Computed properties of RbLi2SrSe4 (I4mm)

This crystal was built from RbLi2BaSe4 (I4mm; itself made from KBaAg2Te4 by substitution) by replacing Ba by Sr.

The geometry is from LDA (VASP, 520 eV cutoff) under symmetry constraints. Values from the machine-learned potential PET-OMat-S follow a separate relaxation.

Computing times, on virtual CPUs of a shared server
Method | k-points | One run
LDA (VASP) | 10×10×10 | 3.9 min on 2 CPUs
PET-OMat-S | n/a | under 1 s on 1 CPU
One run is the wall time to compute the 8-atom cell from scratch, at fixed geometry with those k-points, plus any analysis of its bands, orbitals and charges, which differs between methods.

A machine-learned potential finds that this structure, once disturbed, distorts and gains at least 14 meV per atom. The density of states is a broadened average over interpolated bands, and can be 20% or more from the value at the Fermi level itself. The orbitals' densities at the program's own Fermi level add up to more than the LDA density of states. Two such values in three are over 10% too low, and some by half.

data_RbLi2SrSe4
_symmetry_space_group_name_H-M 'I4mm'
_symmetry_Int_Tables_number 107
_cell_length_a 4.001
_cell_length_b 4.001
_cell_length_c 22.886
_cell_angle_alpha 90
_cell_angle_beta 90
_cell_angle_gamma 90
loop_
_atom_site_label
_atom_site_fract_x
_atom_site_fract_y
_atom_site_fract_z
Li1 0 0.5 0.2534
Se1 0 0.5 0.4883
Se2 0 0 0.6941
Se3 0 0 0.3264
Rb1 0 0 0.1157
Sr1 0 0 0.8804

Method | Formation energy (eV/atom) | Volume per atom (Å³) | Bulk modulus (GPa) | Density of states at E_F (states/eV per atom)
LDA | −1.254 | 22.89 | n/a | 0.22
PET-OMat-S | −1.187 | 25.16 | 32 | n/a

It has no band gap in LDA, and the states at the Fermi level are mainly Se p.

At 0 K, PET-OMat-S finds it unstable, with imaginary vibration in a supercell of 32 atoms (down to 57i cm⁻¹).